Monoclinic K4Sn3Si9P12 from first principles

This crystal was built from KSn3P3 (Pnma; itself made from KSn3As3 by substitution) by replacing 75% of the Sn by Si in an ordered pattern.

PBE: plane-wave DFT (VASP), gave the structure
PBE0@PBE: hybrid DFT (GPAW), at the PBE geometry

Computing times, on virtual CPUs of a shared server
Method | k-points | One run
PBE (VASP) | 2×5×1 | not given
r2SCAN (VASP) | 2×5×1 | not given
PBE0@PBE (GPAW) | 1×3×1 | 1.7 min on 6 CPUs
One run is the wall time to compute the 28-atom cell from scratch, at fixed geometry with those k-points, plus any analysis of its bands, orbitals and charges, which differs between methods.

The PBE0@PBE k-mesh misses a band edge, which was reached by a step of 0.21 eV along the PBE bands. The formation energy's elemental references include orthorhombic P.

The crystal is monoclinic (Pm). Its primitive cell in fractional coordinates:
a, b, c = 9.844, 3.666, 19.463 Å; α, β, γ = 90°, 90.72°, 90°
P 0.998 0.25 0.3634
P 0.4918 0.25 0.1361
P 0.0164 0.75 0.6505
P 0.4964 0.75 0.8608
P 0.179 0.25 0.9111
P 0.7104 0.25 0.5861
P 0.8036 0.75 0.0836
P 0.31 0.75 0.4166
P 0.2792 0.25 0.7321
P 0.8043 0.25 0.7752
P 0.6934 0.75 0.2689
P 0.1929 0.75 0.2302
K 0.2741 0.25 0.5612
K 0.7712 0.25 0.9396
K 0.7379 0.75 0.4405
K 0.2265 0.75 0.0554
Si 0.3589 0.25 0.8415
Si 0.8782 0.25 0.667
Si 0.6286 0.75 0.1576
Si 0.1334 0.75 0.3414
Si 0.1396 0.75 0.7521
Si 0.4464 0.25 0.3855
Si 0.9413 0.25 0.115
Si 0.5701 0.75 0.6126
Si 0.0515 0.75 0.8689
Sn 0.3674 0.25 0.2531
Sn 0.867 0.25 0.2467
Sn 0.6325 0.75 0.7472

At 0 K, the machine-learned potential PET-OMAD-S finds no imaginary vibration in a supercell of 56 atoms. Its PBE energy of mixing from KSn3P3 and KSi3P3 in the Pnma structure is +28 meV/atom.

Property | PBE | PBE0@PBE
Band gap (eV) | 0.90 | 2.15
Formation energy (eV/atom) | −0.230 | n/a
Volume per atom (Å³) | 25.08 | n/a

In PBE the gap is direct; the valence edge is mainly P p and Si p. The machine-learned potential PET-OMAD-S disagrees on the volume per atom, giving 23.20 Å³.